Relaxed structures: TiV3C2P2

In TiV3C2P2, every V atom was replaced by Nb, Mo or Ta. Each began in the structure of TiV3C2P2, and the atoms and the lattice relaxed within its symmetry.

TiV3C2P2 (P3m1), relaxed in WC (Quantum ESPRESSO):
{"group": "P3m1", "cell": {"a": 3.066, "c": 10.98}, "sites": [["C", "1c", "2/3", "1/3", 0.405], ["C", "1c", "2/3", "1/3", 0.8949], ["P", "1a", 0, 0, 0.6498], ["P", "1b", "1/3", "2/3", 0.1608], ["Ti", "1a", 0, 0, 0.9998], ["V", "1a", 0, 0, 0.3084], ["V", "1b", "1/3", "2/3", 0.5006], ["V", "1b", "1/3", "2/3", 0.7976]]}

TiV3C2P2 (P3m1), relaxed in optPBE-vdW (VASP):
{"group": "P3m1", "cell": {"a": 3.113, "c": 11.07}, "sites": [["C", "1c", "2/3", "1/3", 0.405], ["C", "1c", "2/3", "1/3", 0.8953], ["P", "1a", 0, 0, 0.6499], ["P", "1b", "1/3", "2/3", 0.1607], ["Ti", "1a", 0, 0, 0.9997], ["V", "1a", 0, 0, 0.3084], ["V", "1b", "1/3", "2/3", 0.5003], ["V", "1b", "1/3", "2/3", 0.7977]]}

TiV3C2P2 (P3m1), relaxed in r2SCAN+SOC (our DFT code):
{"group": "P3m1", "cell": {"a": 3.092, "c": 10.985}, "sites": [["C", "1c", "2/3", "1/3", 0.4052], ["C", "1c", "2/3", "1/3", 0.8951], ["P", "1a", 0, 0, 0.6499], ["P", "1b", "1/3", "2/3", 0.161], ["Ti", "1a", 0, 0, 0.9999], ["V", "1a", 0, 0, 0.3082], ["V", "1b", "1/3", "2/3", 0.5008], ["V", "1b", "1/3", "2/3", 0.797]]}

TiV3C2P2 (P3m1), relaxed in HSE03+SOC (our DFT code):
{"group": "P3m1", "cell": {"a": 3.064, "c": 10.936}, "sites": [["C", "1c", "2/3", "1/3", 0.4053], ["C", "1c", "2/3", "1/3", 0.8947], ["P", "1a", 0, 0, 0.6498], ["P", "1b", "1/3", "2/3", 0.1615], ["Ti", "1a", 0, 0, 0.9994], ["V", "1a", 0, 0, 0.3087], ["V", "1b", "1/3", "2/3", 0.5005], ["V", "1b", "1/3", "2/3", 0.797]]}

TiV3C2P2 (P3m1), relaxed in vdW-DF-cx (SIESTA):
{"group": "P3m1", "cell": {"a": 3.079, "c": 11.032}, "sites": [["C", "1c", "2/3", "1/3", 0.4049], ["C", "1c", "2/3", "1/3", 0.8953], ["P", "1a", 0, 0, 0.6499], ["P", "1b", "1/3", "2/3", 0.1605], ["Ti", "1a", 0, 0, 0.9997], ["V", "1a", 0, 0, 0.3084], ["V", "1b", "1/3", "2/3", 0.5004], ["V", "1b", "1/3", "2/3", 0.798]]}

TiNb3C2P2 (P3m1), relaxed in optPBE-vdW (VASP):
{"group": "P3m1", "cell": {"a": 3.288, "c": 11.586}, "sites": [["C", "1c", "2/3", "1/3", 0.4007], ["C", "1c", "2/3", "1/3", 0.9078], ["Nb", "1a", 0, 0, 0.2993], ["Nb", "1b", "1/3", "2/3", 0.5015], ["Nb", "1b", "1/3", "2/3", 0.8034], ["P", "1a", 0, 0, 0.6535], ["P", "1b", "1/3", "2/3", 0.1486], ["Ti", "1a", 0, 0, 0.0022]]}

TiNb3C2P2 (P3m1), relaxed in r2SCAN+SOC (our DFT code):
{"group": "P3m1", "cell": {"a": 3.276, "c": 11.508}, "sites": [["C", "1c", "2/3", "1/3", 0.4007], ["C", "1c", "2/3", "1/3", 0.9079], ["Nb", "1a", 0, 0, 0.2992], ["Nb", "1b", "1/3", "2/3", 0.5015], ["Nb", "1b", "1/3", "2/3", 0.803], ["P", "1a", 0, 0, 0.6536], ["P", "1b", "1/3", "2/3", 0.1487], ["Ti", "1a", 0, 0, 0.0024]]}

TiNb3C2P2 (P3m1), relaxed in HSE03+SOC (our DFT code):
{"group": "P3m1", "cell": {"a": 3.251, "c": 11.475}, "sites": [["C", "1c", "2/3", "1/3", 0.4006], ["C", "1c", "2/3", "1/3", 0.9083], ["Nb", "1a", 0, 0, 0.2994], ["Nb", "1b", "1/3", "2/3", 0.5013], ["Nb", "1b", "1/3", "2/3", 0.8032], ["P", "1a", 0, 0, 0.6536], ["P", "1b", "1/3", "2/3", 0.1484], ["Ti", "1a", 0, 0, 0.0021]]}

TiMo3C2P2 (P3m1), relaxed in PBEsol (our DFT code):
{"group": "P3m1", "cell": {"a": 3.152, "c": 11.412}, "sites": [["C", "1c", "2/3", "1/3", 0.4019], ["C", "1c", "2/3", "1/3", 0.9049], ["Mo", "1a", 0, 0, 0.302], ["Mo", "1b", "1/3", "2/3", 0.4957], ["Mo", "1b", "1/3", "2/3", 0.8059], ["P", "1a", 0, 0, 0.653], ["P", "1b", "1/3", "2/3", 0.1519], ["Ti", "1a", 0, 0, 0.0018]]}

TiMo3C2P2 (P3m1), relaxed in optPBE-vdW (VASP):
{"group": "P3m1", "cell": {"a": 3.221, "c": 11.431}, "sites": [["C", "1c", "2/3", "1/3", 0.4022], ["C", "1c", "2/3", "1/3", 0.9048], ["Mo", "1a", 0, 0, 0.3031], ["Mo", "1b", "1/3", "2/3", 0.4946], ["Mo", "1b", "1/3", "2/3", 0.8058], ["P", "1a", 0, 0, 0.6523], ["P", "1b", "1/3", "2/3", 0.1525], ["Ti", "1a", 0, 0, 0.0017]]}

TiMo3C2P2 (P3m1), relaxed in r2SCAN+SOC (our DFT code):
{"group": "P3m1", "cell": {"a": 3.21, "c": 11.282}, "sites": [["C", "1c", "2/3", "1/3", 0.4023], ["C", "1c", "2/3", "1/3", 0.9044], ["Mo", "1a", 0, 0, 0.304], ["Mo", "1b", "1/3", "2/3", 0.4949], ["Mo", "1b", "1/3", "2/3", 0.8047], ["P", "1a", 0, 0, 0.652], ["P", "1b", "1/3", "2/3", 0.1529], ["Ti", "1a", 0, 0, 0.0018]]}

TiMo3C2P2 (P3m1), relaxed in HSE06 (our DFT code):
{"group": "P3m1", "cell": {"a": 3.173, "c": 11.289}, "sites": [["C", "1c", "2/3", "1/3", 0.4023], ["C", "1c", "2/3", "1/3", 0.9051], ["Mo", "1a", 0, 0, 0.3031], ["Mo", "1b", "1/3", "2/3", 0.4939], ["Mo", "1b", "1/3", "2/3", 0.8057], ["P", "1a", 0, 0, 0.6523], ["P", "1b", "1/3", "2/3", 0.1528], ["Ti", "1a", 0, 0, 0.0018]]}

TiMo3C2P2 (P3m1), relaxed in HSE03+SOC (our DFT code):
{"group": "P3m1", "cell": {"a": 3.174, "c": 11.309}, "sites": [["C", "1c", "2/3", "1/3", 0.4024], ["C", "1c", "2/3", "1/3", 0.9051], ["Mo", "1a", 0, 0, 0.303], ["Mo", "1b", "1/3", "2/3", 0.494], ["Mo", "1b", "1/3", "2/3", 0.8057], ["P", "1a", 0, 0, 0.6524], ["P", "1b", "1/3", "2/3", 0.1528], ["Ti", "1a", 0, 0, 0.0017]]}

TiTa3C2P2 (P3m1), relaxed in PBEsol (our DFT code):
{"group": "P3m1", "cell": {"a": 3.236, "c": 11.442}, "sites": [["C", "1c", "2/3", "1/3", 0.4006], ["C", "1c", "2/3", "1/3", 0.9068], ["P", "1a", 0, 0, 0.6536], ["P", "1b", "1/3", "2/3", 0.1486], ["Ta", "1a", 0, 0, 0.2992], ["Ta", "1b", "1/3", "2/3", 0.502], ["Ta", "1b", "1/3", "2/3", 0.804], ["Ti", "1a", 0, 0, 0.0022]]}

TiTa3C2P2 (P3m1), relaxed in WC (Quantum ESPRESSO):
{"group": "P3m1", "cell": {"a": 3.244, "c": 11.455}, "sites": [["C", "1c", "2/3", "1/3", 0.4006], ["C", "1c", "2/3", "1/3", 0.9069], ["P", "1a", 0, 0, 0.6536], ["P", "1b", "1/3", "2/3", 0.1485], ["Ta", "1a", 0, 0, 0.2991], ["Ta", "1b", "1/3", "2/3", 0.502], ["Ta", "1b", "1/3", "2/3", 0.8041], ["Ti", "1a", 0, 0, 0.0022]]}

TiTa3C2P2 (P3m1), relaxed in optPBE-vdW (VASP):
{"group": "P3m1", "cell": {"a": 3.288, "c": 11.544}, "sites": [["C", "1c", "2/3", "1/3", 0.4007], ["C", "1c", "2/3", "1/3", 0.9064], ["P", "1a", 0, 0, 0.6535], ["P", "1b", "1/3", "2/3", 0.1491], ["Ta", "1a", 0, 0, 0.2994], ["Ta", "1b", "1/3", "2/3", 0.5018], ["Ta", "1b", "1/3", "2/3", 0.804], ["Ti", "1a", 0, 0, 0.0021]]}

TiTa3C2P2 (P3m1), relaxed in r2SCAN+SOC (our DFT code):
{"group": "P3m1", "cell": {"a": 3.266, "c": 11.446}, "sites": [["C", "1c", "2/3", "1/3", 0.4009], ["C", "1c", "2/3", "1/3", 0.906], ["P", "1a", 0, 0, 0.6534], ["P", "1b", "1/3", "2/3", 0.1497], ["Ta", "1a", 0, 0, 0.2997], ["Ta", "1b", "1/3", "2/3", 0.5019], ["Ta", "1b", "1/3", "2/3", 0.8033], ["Ti", "1a", 0, 0, 0.0022]]}

TiTa3C2P2 (P3m1), relaxed in HSE06 (our DFT code):
{"group": "P3m1", "cell": {"a": 3.251, "c": 11.428}, "sites": [["C", "1c", "2/3", "1/3", 0.4006], ["C", "1c", "2/3", "1/3", 0.9072], ["P", "1a", 0, 0, 0.6536], ["P", "1b", "1/3", "2/3", 0.1487], ["Ta", "1a", 0, 0, 0.2994], ["Ta", "1b", "1/3", "2/3", 0.5016], ["Ta", "1b", "1/3", "2/3", 0.8039], ["Ti", "1a", 0, 0, 0.002]]}

TiTa3C2P2 (P3m1), relaxed in HSE03+SOC (our DFT code):
{"group": "P3m1", "cell": {"a": 3.251, "c": 11.438}, "sites": [["C", "1c", "2/3", "1/3", 0.4006], ["C", "1c", "2/3", "1/3", 0.9071], ["P", "1a", 0, 0, 0.6536], ["P", "1b", "1/3", "2/3", 0.1488], ["Ta", "1a", 0, 0, 0.2994], ["Ta", "1b", "1/3", "2/3", 0.5016], ["Ta", "1b", "1/3", "2/3", 0.8039], ["Ti", "1a", 0, 0, 0.002]]}

TiTa3C2P2 (P3m1), relaxed in vdW-DF-cx (SIESTA):
{"group": "P3m1", "cell": {"a": 3.251, "c": 11.471}, "sites": [["C", "1c", "2/3", "1/3", 0.4008], ["C", "1c", "2/3", "1/3", 0.9065], ["P", "1a", 0, 0, 0.6535], ["P", "1b", "1/3", "2/3", 0.149], ["Ta", "1a", 0, 0, 0.2995], ["Ta", "1b", "1/3", "2/3", 0.5018], ["Ta", "1b", "1/3", "2/3", 0.8039], ["Ti", "1a", 0, 0, 0.0021]]}

TiTa3C2P2 (P3m1), held on the lattice of TiV3C2P2, relaxed in r2SCAN (our DFT code):
{"group": "P3m1", "cell": {"a": 3.092, "c": 10.985}, "sites": [["C", "1c", "2/3", "1/3", 0.3999], ["C", "1c", "2/3", "1/3", 0.9097], ["P", "1a", 0, 0, 0.6543], ["P", "1b", "1/3", "2/3", 0.1457], ["Ta", "1a", 0, 0, 0.2961], ["Ta", "1b", "1/3", "2/3", 0.5039], ["Ta", "1b", "1/3", "2/3", 0.8031], ["Ti", "1a", 0, 0, 0.0043]]}

TiTa3C2P2 (P3m1), held on the lattice of TiV3C2P2, relaxed in PBEsol (our DFT code):
{"group": "P3m1", "cell": {"a": 3.058, "c": 10.968}, "sites": [["C", "1c", "2/3", "1/3", 0.3996], ["C", "1c", "2/3", "1/3", 0.9105], ["P", "1a", 0, 0, 0.6545], ["P", "1b", "1/3", "2/3", 0.1447], ["Ta", "1a", 0, 0, 0.2956], ["Ta", "1b", "1/3", "2/3", 0.5039], ["Ta", "1b", "1/3", "2/3", 0.8038], ["Ti", "1a", 0, 0, 0.0044]]}

TiTa3C2P2 (P3m1), held on the lattice of TiV3C2P2, relaxed in optPBE-vdW (VASP):
{"group": "P3m1", "cell": {"a": 3.112, "c": 11.07}, "sites": [["C", "1c", "2/3", "1/3", 0.3997], ["C", "1c", "2/3", "1/3", 0.9102], ["P", "1a", 0, 0, 0.6544], ["P", "1b", "1/3", "2/3", 0.1452], ["Ta", "1a", 0, 0, 0.2958], ["Ta", "1b", "1/3", "2/3", 0.5038], ["Ta", "1b", "1/3", "2/3", 0.8037], ["Ti", "1a", 0, 0, 0.0043]]}

TiTa3C2P2 (P3m1), held on the lattice of TiV3C2P2, relaxed in r2SCAN+SOC (our DFT code):
{"group": "P3m1", "cell": {"a": 3.092, "c": 10.984}, "sites": [["C", "1c", "2/3", "1/3", 0.3999], ["C", "1c", "2/3", "1/3", 0.9096], ["P", "1a", 0, 0, 0.6542], ["P", "1b", "1/3", "2/3", 0.1458], ["Ta", "1a", 0, 0, 0.2962], ["Ta", "1b", "1/3", "2/3", 0.5039], ["Ta", "1b", "1/3", "2/3", 0.8031], ["Ti", "1a", 0, 0, 0.0043]]}

TiTa3C2P2 (P3m1), held on the lattice of TiV3C2P2, relaxed in HSE06 (our DFT code):
{"group": "P3m1", "cell": {"a": 3.061, "c": 10.925}, "sites": [["C", "1c", "2/3", "1/3", 0.3996], ["C", "1c", "2/3", "1/3", 0.9109], ["P", "1a", 0, 0, 0.6545], ["P", "1b", "1/3", "2/3", 0.1448], ["Ta", "1a", 0, 0, 0.2958], ["Ta", "1b", "1/3", "2/3", 0.5037], ["Ta", "1b", "1/3", "2/3", 0.8036], ["Ti", "1a", 0, 0, 0.0042]]}

TiTa3C2P2 (P3m1), held on the lattice of TiV3C2P2, relaxed in HSE03+SOC (our DFT code):
{"group": "P3m1", "cell": {"a": 3.064, "c": 10.937}, "sites": [["C", "1c", "2/3", "1/3", 0.3996], ["C", "1c", "2/3", "1/3", 0.9107], ["P", "1a", 0, 0, 0.6545], ["P", "1b", "1/3", "2/3", 0.1449], ["Ta", "1a", 0, 0, 0.2958], ["Ta", "1b", "1/3", "2/3", 0.5037], ["Ta", "1b", "1/3", "2/3", 0.8035], ["Ti", "1a", 0, 0, 0.0042]]}
